Relaxed structures: Al3BN2P2

In Al3BN2P2, every Al atom was replaced by Ga or In. Each began in the structure of Al3BN2P2, and the atoms and the lattice relaxed within its symmetry.

Al3BN2P2 (P3m1), relaxed in AM05 (VASP):
{"group": "P3m1", "cell": {"a": 3.287, "c": 11.166}, "sites": [["Al", "1a", 0, 0, 0.2777], ["Al", "1c", "2/3", "1/3", 0.4944], ["Al", "1c", "2/3", "1/3", 0.9629], ["B", "1a", 0, 0, 0.7756], ["N", "1a", 0, 0, 0.4478], ["N", "1a", 0, 0, 0.9177], ["P", "1c", "2/3", "1/3", 0.1745], ["P", "1c", "2/3", "1/3", 0.7093]]}

Al3BN2P2 (P3m1), relaxed in r2SCAN+D3(BJ) (our DFT code):
{"group": "P3m1", "cell": {"a": 3.285, "c": 11.102}, "sites": [["Al", "1a", 0, 0, 0.2762], ["Al", "1c", "2/3", "1/3", 0.4939], ["Al", "1c", "2/3", "1/3", 0.9645], ["B", "1a", 0, 0, 0.7757], ["N", "1a", 0, 0, 0.4468], ["N", "1a", 0, 0, 0.9186], ["P", "1c", "2/3", "1/3", 0.1757], ["P", "1c", "2/3", "1/3", 0.7086]]}

Al3BN2P2 (P3m1), relaxed in TM (VASP):
{"group": "P3m1", "cell": {"a": 3.279, "c": 11.134}, "sites": [["Al", "1a", 0, 0, 0.2775], ["Al", "1c", "2/3", "1/3", 0.4943], ["Al", "1c", "2/3", "1/3", 0.9632], ["B", "1a", 0, 0, 0.7753], ["N", "1a", 0, 0, 0.4479], ["N", "1a", 0, 0, 0.9184], ["P", "1c", "2/3", "1/3", 0.1745], ["P", "1c", "2/3", "1/3", 0.7088]]}

Al3BN2P2 (P3m1), relaxed in vdW-DF-cx (SIESTA):
{"group": "P3m1", "cell": {"a": 3.311, "c": 11.243}, "sites": [["Al", "1a", 0, 0, 0.2772], ["Al", "1c", "2/3", "1/3", 0.495], ["Al", "1c", "2/3", "1/3", 0.9638], ["B", "1a", 0, 0, 0.7751], ["N", "1a", 0, 0, 0.4476], ["N", "1a", 0, 0, 0.9178], ["P", "1c", "2/3", "1/3", 0.1748], ["P", "1c", "2/3", "1/3", 0.7087]]}

Ga3BN2P2 (P3m1), relaxed in AM05 (VASP):
{"group": "P3m1", "cell": {"a": 3.326, "c": 11.271}, "sites": [["B", "1a", 0, 0, 0.7729], ["Ga", "1a", 0, 0, 0.2742], ["Ga", "1c", "2/3", "1/3", 0.5], ["Ga", "1c", "2/3", "1/3", 0.9685], ["N", "1a", 0, 0, 0.4457], ["N", "1a", 0, 0, 0.9135], ["P", "1c", "2/3", "1/3", 0.1757], ["P", "1c", "2/3", "1/3", 0.7097]]}

Ga3BN2P2 (P3m1), relaxed in r2SCAN+D3(BJ) (our DFT code):
{"group": "P3m1", "cell": {"a": 3.326, "c": 11.238}, "sites": [["B", "1a", 0, 0, 0.7731], ["Ga", "1a", 0, 0, 0.2734], ["Ga", "1c", "2/3", "1/3", 0.4996], ["Ga", "1c", "2/3", "1/3", 0.9692], ["N", "1a", 0, 0, 0.4453], ["N", "1a", 0, 0, 0.914], ["P", "1c", "2/3", "1/3", 0.1762], ["P", "1c", "2/3", "1/3", 0.7092]]}

Ga3BN2P2 (P3m1), relaxed in TM (VASP):
{"group": "P3m1", "cell": {"a": 3.325, "c": 11.29}, "sites": [["B", "1a", 0, 0, 0.7724], ["Ga", "1a", 0, 0, 0.2744], ["Ga", "1c", "2/3", "1/3", 0.5021], ["Ga", "1c", "2/3", "1/3", 0.9669], ["N", "1a", 0, 0, 0.4468], ["N", "1a", 0, 0, 0.9127], ["P", "1c", "2/3", "1/3", 0.1747], ["P", "1c", "2/3", "1/3", 0.71]]}

Ga3BN2P2 (P3m1), relaxed in HSE06 (our DFT code):
{"group": "P3m1", "cell": {"a": 3.337, "c": 11.276}, "sites": [["B", "1a", 0, 0, 0.7735], ["Ga", "1a", 0, 0, 0.2734], ["Ga", "1c", "2/3", "1/3", 0.4993], ["Ga", "1c", "2/3", "1/3", 0.9688], ["N", "1a", 0, 0, 0.4454], ["N", "1a", 0, 0, 0.9136], ["P", "1c", "2/3", "1/3", 0.1762], ["P", "1c", "2/3", "1/3", 0.7096]]}

Ga3BN2P2 (P3m1), relaxed in vdW-DF-cx (SIESTA):
{"group": "P3m1", "cell": {"a": 3.36, "c": 11.398}, "sites": [["B", "1a", 0, 0, 0.7724], ["Ga", "1a", 0, 0, 0.2744], ["Ga", "1c", "2/3", "1/3", 0.5006], ["Ga", "1c", "2/3", "1/3", 0.9684], ["N", "1a", 0, 0, 0.446], ["N", "1a", 0, 0, 0.9129], ["P", "1c", "2/3", "1/3", 0.1757], ["P", "1c", "2/3", "1/3", 0.7097]]}

In3BN2P2 (P3m1), relaxed in AM05 (VASP):
{"group": "P3m1", "cell": {"a": 3.565, "c": 12.232}, "sites": [["B", "1a", 0, 0, 0.7759], ["In", "1a", 0, 0, 0.2749], ["In", "1c", "2/3", "1/3", 0.5096], ["In", "1c", "2/3", "1/3", 0.9629], ["N", "1a", 0, 0, 0.4482], ["N", "1a", 0, 0, 0.9021], ["P", "1c", "2/3", "1/3", 0.1684], ["P", "1c", "2/3", "1/3", 0.718]]}

In3BN2P2 (P3m1), relaxed in r2SCAN+D3(BJ) (our DFT code):
{"group": "P3m1", "cell": {"a": 3.573, "c": 12.196}, "sites": [["B", "1a", 0, 0, 0.7769], ["In", "1a", 0, 0, 0.2739], ["In", "1c", "2/3", "1/3", 0.509], ["In", "1c", "2/3", "1/3", 0.9634], ["N", "1a", 0, 0, 0.4479], ["N", "1a", 0, 0, 0.9028], ["P", "1c", "2/3", "1/3", 0.1687], ["P", "1c", "2/3", "1/3", 0.7175]]}

In3BN2P2 (P3m1), relaxed in HSE06 (our DFT code):
{"group": "P3m1", "cell": {"a": 3.581, "c": 12.184}, "sites": [["B", "1a", 0, 0, 0.7772], ["In", "1a", 0, 0, 0.2733], ["In", "1c", "2/3", "1/3", 0.5082], ["In", "1c", "2/3", "1/3", 0.9635], ["N", "1a", 0, 0, 0.4478], ["N", "1a", 0, 0, 0.9032], ["P", "1c", "2/3", "1/3", 0.1693], ["P", "1c", "2/3", "1/3", 0.7175]]}

In3BN2P2 (P3m1), relaxed in vdW-DF-cx (SIESTA):
{"group": "P3m1", "cell": {"a": 3.595, "c": 12.371}, "sites": [["B", "1a", 0, 0, 0.7752], ["In", "1a", 0, 0, 0.2751], ["In", "1c", "2/3", "1/3", 0.5101], ["In", "1c", "2/3", "1/3", 0.9631], ["N", "1a", 0, 0, 0.4484], ["N", "1a", 0, 0, 0.9018], ["P", "1c", "2/3", "1/3", 0.1684], ["P", "1c", "2/3", "1/3", 0.7179]]}

Ga3BN2P2 (P3m1), held on the lattice of Al3BN2P2, relaxed in AM05 (VASP):
{"group": "P3m1", "cell": {"a": 3.286, "c": 11.168}, "sites": [["B", "1a", 0, 0, 0.7723], ["Ga", "1a", 0, 0, 0.2747], ["Ga", "1c", "2/3", "1/3", 0.5004], ["Ga", "1c", "2/3", "1/3", 0.9686], ["N", "1a", 0, 0, 0.4462], ["N", "1a", 0, 0, 0.9136], ["P", "1c", "2/3", "1/3", 0.1749], ["P", "1c", "2/3", "1/3", 0.7093]]}

Ga3BN2P2 (P3m1), held on the lattice of Al3BN2P2, relaxed in r2SCAN+D3(BJ) (our DFT code):
{"group": "P3m1", "cell": {"a": 3.286, "c": 11.099}, "sites": [["B", "1a", 0, 0, 0.7725], ["Ga", "1a", 0, 0, 0.2738], ["Ga", "1c", "2/3", "1/3", 0.4999], ["Ga", "1c", "2/3", "1/3", 0.9693], ["N", "1a", 0, 0, 0.446], ["N", "1a", 0, 0, 0.9143], ["P", "1c", "2/3", "1/3", 0.1755], ["P", "1c", "2/3", "1/3", 0.7088]]}

Ga3BN2P2 (P3m1), held on the lattice of Al3BN2P2, relaxed in TM (VASP):
{"group": "P3m1", "cell": {"a": 3.279, "c": 11.135}, "sites": [["B", "1a", 0, 0, 0.7717], ["Ga", "1a", 0, 0, 0.2741], ["Ga", "1c", "2/3", "1/3", 0.5015], ["Ga", "1c", "2/3", "1/3", 0.9699], ["N", "1a", 0, 0, 0.4462], ["N", "1a", 0, 0, 0.9133], ["P", "1c", "2/3", "1/3", 0.1741], ["P", "1c", "2/3", "1/3", 0.7092]]}

Ga3BN2P2 (P3m1), held on the lattice of Al3BN2P2, relaxed in HSE06 (our DFT code):
{"group": "P3m1", "cell": {"a": 3.292, "c": 11.125}, "sites": [["B", "1a", 0, 0, 0.7728], ["Ga", "1a", 0, 0, 0.2739], ["Ga", "1c", "2/3", "1/3", 0.4997], ["Ga", "1c", "2/3", "1/3", 0.969], ["N", "1a", 0, 0, 0.4462], ["N", "1a", 0, 0, 0.9139], ["P", "1c", "2/3", "1/3", 0.1755], ["P", "1c", "2/3", "1/3", 0.7091]]}

Ga3BN2P2 (P3m1), held on the lattice of Al3BN2P2, relaxed in vdW-DF-cx (SIESTA):
{"group": "P3m1", "cell": {"a": 3.311, "c": 11.243}, "sites": [["B", "1a", 0, 0, 0.7718], ["Ga", "1a", 0, 0, 0.2748], ["Ga", "1c", "2/3", "1/3", 0.501], ["Ga", "1c", "2/3", "1/3", 0.9685], ["N", "1a", 0, 0, 0.4467], ["N", "1a", 0, 0, 0.9132], ["P", "1c", "2/3", "1/3", 0.1748], ["P", "1c", "2/3", "1/3", 0.7092]]}
